Relaxed structures: Ge7S2Se3Te2

In Ge7S2Se3Te2, one Te atom in 6 (site 2 of 2) was replaced by As or Bi. All runs used one cell of 42 atoms, in which the atoms and the lattice relaxed.

Ge7S2Se3Te2 (Cm), relaxed in r2SCAN:
{"group": "Cm", "cell": {"a": 7.649, "b": 3.97, "c": 22.784, "beta": 98.74}, "sites": [["Ge", "2a", 0.0517, 0.5, 0.8463], ["Ge", "2a", 0.1237, 0, 0.7157], ["Ge", "2a", 0.1994, 0.5, 0.5851], ["Ge", "2a", 0.2746, 0, 0.4438], ["Ge", "2a", 0.3429, 0.5, 0.2858], ["Ge", "2a", 0.41, 0, 0.1285], ["Ge", "2a", 0.4811, 0.5, 0.9876], ["S", "2a", 0.4139, 0.5, 0.7868], ["S", "2a", 0.4875, 0, 0.6559], ["Se", "2a", 0.0509, 0, 0.5192], ["Se", "2a", 0.259, 0.5, 0.0634], ["Se", "2a", 0.331, 0, 0.9221], ["Te", "2a", 0.1088, 0.5, 0.3692], ["Te", "2a", 0.1755, 0, 0.2116]]}

Ge7S2Se3Te2 (Cm), relaxed in PBEsol:
{"group": "Cm", "cell": {"a": 7.065, "b": 3.96, "c": 22.605, "beta": 97.04}, "sites": [["Ge", "2a", 0.0015, 0, 0.0115], ["Ge", "2a", 0.0732, 0.5, 0.7123], ["Ge", "2a", 0.1264, 0, 0.4125], ["Ge", "2a", 0.2108, 0.5, 0.153], ["Ge", "2a", 0.2926, 0, 0.8711], ["Ge", "2a", 0.3488, 0.5, 0.5533], ["Ge", "2a", 0.4145, 0, 0.283], ["S", "2a", 0.1103, 0, 0.2154], ["S", "2a", 0.3187, 0.5, 0.3458], ["Se", "2a", 0.0246, 0.5, 0.4816], ["Se", "2a", 0.18, 0.5, 0.9387], ["Se", "2a", 0.3936, 0, 0.0797], ["Te", "2a", 0.2368, 0, 0.6312], ["Te", "2a", 0.4573, 0.5, 0.7898]]}

Ge7S2Se3Te2 (Cm), relaxed in HSE06:
{"group": "Cm", "cell": {"a": 7.516, "b": 3.968, "c": 22.854, "beta": 99.13}, "sites": [["Ge", "2a", 0.0526, 0.5, 0.8466], ["Ge", "2a", 0.1248, 0, 0.7156], ["Ge", "2a", 0.2012, 0.5, 0.5847], ["Ge", "2a", 0.2786, 0, 0.4437], ["Ge", "2a", 0.3466, 0.5, 0.2859], ["Ge", "2a", 0.4119, 0, 0.1288], ["Ge", "2a", 0.4823, 0.5, 0.9881], ["S", "2a", 0.411, 0.5, 0.7868], ["S", "2a", 0.4849, 0, 0.6555], ["Se", "2a", 0.0491, 0, 0.5185], ["Se", "2a", 0.2556, 0.5, 0.0637], ["Se", "2a", 0.3281, 0, 0.9225], ["Te", "2a", 0.1087, 0.5, 0.3689], ["Te", "2a", 0.1744, 0, 0.2118]]}

As substituting for Te (site 2 of 2) in Ge7S2Se3Te2 (Cm), 1 in 6, relaxed in r2SCAN:
42
Lattice="3.8868 -5.8477 -0.082 -3.8868 -5.8477 0.082 4.2074 0 -22.4464" pbc="T T T"
Se 6.318 -7.816 -21.009
Se 2.421 -5.848 -20.97
Se 6.318 -3.879 -21.009
Ge 1.466 -7.746 -19.463
Ge 1.466 -3.95 -19.463
Ge 5.555 -5.848 -19.419
Te 3.618 -7.802 -17.698
Te 3.618 -3.893 -17.698
As -0.21 -5.848 -17.623
Ge 2.666 -9.912 -16.207
Ge 2.666 -1.783 -16.207
Ge 2.492 -5.848 -16.103
Te 0.805 -7.799 -14.151
Te 4.635 -5.848 -14.217
Te 0.805 -3.897 -14.151
Ge 3.633 -7.806 -12.586
Ge 3.633 -3.89 -12.586
Ge -0.217 -5.848 -12.519
Se 1.746 -9.747 -10.791
Se 1.768 -5.848 -10.808
Se 1.746 -1.949 -10.791
Ge 4.72 -5.848 -9.402
Ge 0.848 -7.797 -9.329
Ge 0.848 -3.899 -9.329
S 2.729 -7.798 -7.757
S 2.729 -3.897 -7.757
S -1.173 -5.848 -7.662
Ge 1.884 -9.747 -6.388
Ge 1.895 -5.848 -6.396
Ge 1.884 -1.948 -6.388
S -0.123 -7.793 -4.751
S 3.774 -5.848 -4.84
S -0.123 -3.903 -4.751
Ge 2.927 -7.799 -3.466
Ge 2.927 -3.896 -3.466
Ge -0.96 -5.848 -3.374
Se 1.019 -9.742 -1.73
Se 1.027 -5.848 -1.727
Se 1.019 -1.954 -1.73
Ge 0.122 -7.791 -0.204
Ge -3.787 -5.848 -0.156
Ge 0.122 -3.904 -0.204

As substituting for Te (site 2 of 2) in Ge7S2Se3Te2 (Cm), 1 in 6, relaxed in PBEsol (doubtful: it relaxed to a cell whose proportions differ from the given one's by over 8%):
42
Lattice="3.5337 -5.8723 0.0314 -3.5337 -5.8723 -0.0314 3.174 0 -22.2633" pbc="T T T"
Se 1.731 -5.872 -20.874
Se 5.247 -7.859 -20.817
Se 5.247 -3.886 -20.817
Ge 0.655 -7.736 -19.345
Ge 0.655 -4.009 -19.345
Ge 4.405 -5.872 -19.241
Te 2.833 -7.828 -17.574
As -0.654 -5.872 -17.623
Te 2.833 -3.916 -17.574
Ge 1.848 -9.944 -16.045
Ge 1.633 -5.872 -15.973
Ge 1.848 -1.801 -16.045
Te 0.358 -7.851 -14.098
Te 3.847 -5.872 -14.068
Te 0.358 -3.893 -14.098
Ge -0.722 -5.872 -12.46
Ge 2.804 -7.822 -12.382
Ge 2.804 -3.922 -12.382
Se 1.358 -9.787 -10.716
Se 1.36 -5.872 -10.726
Se 1.358 -1.957 -10.716
Ge 0.391 -7.831 -9.234
Ge 3.923 -5.872 -9.197
Ge 0.391 -3.913 -9.234
S 2.37 -7.831 -7.67
S -1.163 -5.872 -7.699
S 2.37 -3.913 -7.67
Ge 1.478 -9.789 -6.297
Ge 1.472 -5.872 -6.3
Ge 1.478 -1.956 -6.297
S -0.104 -7.829 -4.776
S -0.104 -3.916 -4.776
S 3.421 -5.872 -4.745
Ge 2.503 -7.828 -3.36
Ge -1.024 -5.872 -3.394
Ge 2.503 -3.917 -3.36
Se 1.001 -9.789 -1.727
Se 1.002 -5.872 -1.732
Se 1.001 -1.955 -1.727
Ge 0.016 -7.837 -0.197
Ge 3.537 -5.872 -0.166
Ge 0.016 -3.908 -0.197

As substituting for Te (site 2 of 2) in Ge7S2Se3Te2 (Cm), 1 in 6, relaxed in HSE06:
42
Lattice="3.7748 -5.8526 -0.044 -3.7748 -5.8526 0.044 3.8653 0 -22.509" pbc="T T T"
Se 5.94 -7.826 -21.034
Se 2.152 -5.853 -21.037
Se 5.94 -3.88 -21.034
Ge 1.2 -7.748 -19.515
Ge 1.2 -3.958 -19.515
Ge 5.182 -5.853 -19.426
Te 3.346 -7.807 -17.74
As -0.367 -5.853 -17.693
Te 3.346 -3.898 -17.74
Ge 2.412 -9.914 -16.222
Ge 2.412 -1.791 -16.222
Ge 2.23 -5.853 -16.134
Te 4.393 -5.853 -14.254
Te 0.672 -7.81 -14.21
Te 0.672 -3.896 -14.21
Ge 3.397 -7.805 -12.601
Ge -0.353 -5.853 -12.575
Ge 3.397 -3.901 -12.601
Se 1.647 -5.853 -10.864
Se 1.637 -9.754 -10.848
Se 1.637 -1.951 -10.848
Ge 0.726 -7.805 -9.379
Ge 4.488 -5.853 -9.415
Ge 0.726 -3.9 -9.379
S 2.608 -7.803 -7.792
S 2.608 -3.902 -7.792
S -1.188 -5.853 -7.733
Ge 1.751 -9.755 -6.413
Ge 1.768 -5.853 -6.422
Ge 1.751 -1.951 -6.413
S -0.151 -7.8 -4.784
S 3.638 -5.853 -4.837
S -0.151 -3.905 -4.784
Ge 2.782 -7.806 -3.452
Ge 2.782 -3.9 -3.452
Ge -0.994 -5.853 -3.399
Se 0.981 -9.75 -1.725
Se 0.986 -5.853 -1.722
Se 0.981 -1.955 -1.725
Ge 0.081 -7.799 -0.189
Ge -3.72 -5.853 -0.179
Ge 0.081 -3.906 -0.189

Bi substituting for Te (site 2 of 2) in Ge7S2Se3Te2 (Cm), 1 in 6, relaxed in r2SCAN:
42
Lattice="3.956 -5.8747 -0.0973 -3.956 -5.8747 0.0973 4.3661 0 -22.4856" pbc="T T T"
Se 6.522 -7.838 -21.153
Se 6.522 -3.912 -21.153
Se 2.487 -5.875 -21.009
Ge 5.624 -5.875 -19.677
Ge 1.607 -7.805 -19.526
Ge 1.607 -3.944 -19.526
Te 3.736 -7.822 -17.712
Bi -0.121 -5.875 -17.655
Te 3.736 -3.927 -17.712
Ge 2.722 -9.802 -16.088
Ge 2.677 -5.875 -16.118
Ge 2.722 -1.947 -16.088
Te 4.801 -5.875 -14.194
Te 0.836 -7.838 -14.097
Te 0.836 -3.911 -14.097
Ge 3.783 -7.828 -12.555
Ge 3.783 -3.921 -12.555
Ge -0.197 -5.875 -12.472
Se 1.816 -9.792 -10.775
Se 1.805 -5.875 -10.782
Se 1.816 -1.957 -10.775
Ge 4.859 -5.875 -9.408
Ge 0.909 -7.833 -9.311
Ge 0.909 -3.917 -9.311
S 2.792 -7.836 -7.757
S 2.792 -3.913 -7.757
S -1.169 -5.875 -7.666
Ge 1.962 -9.793 -6.405
Ge 1.953 -5.875 -6.403
Ge 1.962 -1.956 -6.405
S 3.828 -5.875 -4.854
S -0.105 -7.823 -4.779
S -0.105 -3.927 -4.779
Ge 2.996 -7.838 -3.503
Ge 2.996 -3.912 -3.503
Ge -0.925 -5.875 -3.419
Se 1.018 -9.793 -1.764
Se 1.08 -5.875 -1.804
Se 1.018 -1.956 -1.764
Ge 0.165 -7.829 -0.284
Ge 0.165 -3.92 -0.284
Ge -3.885 -5.875 -0.161

Bi substituting for Te (site 2 of 2) in Ge7S2Se3Te2 (Cm), 1 in 6, relaxed in PBEsol (doubtful: it relaxed to a cell whose proportions differ from the given one's by over 8%):
42
Lattice="3.5377 -5.8985 0.0391 -3.5377 -5.8985 -0.0391 3.1288 0 -22.5098" pbc="T T T"
Se 1.66 -5.898 -21.154
Se 5.208 -7.863 -21.12
Se 5.208 -3.934 -21.12
Ge 0.666 -7.844 -19.659
Ge 0.666 -3.953 -19.659
Ge 4.222 -5.898 -19.622
Te 2.767 -7.862 -17.759
Bi -0.735 -5.898 -17.807
Te 2.767 -3.935 -17.759
Ge 1.725 -9.83 -16.068
Ge 1.701 -5.898 -16.083
Ge 1.725 -1.967 -16.068
Te 0.299 -7.874 -14.203
Te 3.848 -5.898 -14.16
Te 0.299 -3.923 -14.203
Ge 2.802 -7.859 -12.453
Ge -0.75 -5.898 -12.509
Ge 2.802 -3.938 -12.453
Se 1.337 -9.836 -10.812
Se 1.324 -5.898 -10.806
Se 1.337 -1.961 -10.812
Ge 0.386 -7.866 -9.3
Ge 3.922 -5.898 -9.264
Ge 0.386 -3.931 -9.3
S -1.17 -5.898 -7.778
S 2.355 -7.863 -7.741
S 2.355 -3.934 -7.741
Ge 1.486 -9.835 -6.366
Ge 1.477 -5.898 -6.364
Ge 1.486 -1.962 -6.366
S -0.111 -7.863 -4.839
S 3.431 -5.898 -4.798
S -0.111 -3.934 -4.839
Ge -1.015 -5.898 -3.469
Ge 2.52 -7.865 -3.427
Ge 2.52 -3.932 -3.427
Se 0.999 -9.831 -1.782
Se 1.01 -5.898 -1.789
Se 0.999 -1.966 -1.782
Ge 0.034 -7.869 -0.282
Ge 0.034 -3.928 -0.282
Ge 3.546 -5.898 -0.225

Bi substituting for Te (site 2 of 2) in Ge7S2Se3Te2 (Cm), 1 in 6, relaxed in HSE06:
42
Lattice="3.8319 -5.8796 -0.0562 -3.8319 -5.8796 0.0562 3.9942 0 -22.5458" pbc="T T T"
Se 6.105 -7.842 -21.17
Se 6.105 -3.917 -21.17
Se 2.222 -5.88 -21.086
Ge 5.193 -5.88 -19.667
Ge 1.329 -7.814 -19.592
Ge 1.329 -3.945 -19.592
Te 3.441 -7.83 -17.754
Te 3.441 -3.929 -17.754
Bi -0.314 -5.88 -17.731
Ge 2.438 -9.809 -16.11
Ge 2.392 -5.88 -16.143
Ge 2.438 -1.95 -16.11
Te 0.697 -7.849 -14.163
Te 4.53 -5.88 -14.222
Te 0.697 -3.91 -14.163
Ge 3.518 -7.832 -12.569
Ge 3.518 -3.927 -12.569
Ge -0.332 -5.88 -12.536
Se 1.694 -9.803 -10.832
Se 1.676 -5.88 -10.837
Se 1.694 -1.956 -10.832
Ge 0.774 -7.843 -9.361
Ge 4.603 -5.88 -9.418
Ge 0.774 -3.916 -9.361
S 2.656 -7.842 -7.788
S 2.656 -3.917 -7.788
S -1.179 -5.88 -7.736
Ge 1.82 -9.801 -6.426
Ge 1.811 -5.88 -6.423
Ge 1.82 -1.958 -6.426
S -0.134 -7.83 -4.808
S 3.68 -5.88 -4.849
S -0.134 -3.929 -4.808
Ge 2.842 -7.842 -3.481
Ge 2.842 -3.918 -3.481
Ge -0.966 -5.88 -3.438
Se 0.988 -9.801 -1.76
Se 1.028 -5.88 -1.787
Se 0.988 -1.958 -1.76
Ge 0.115 -7.842 -0.264
Ge 0.115 -3.917 -0.264
Ge 0.042 0 -0.241
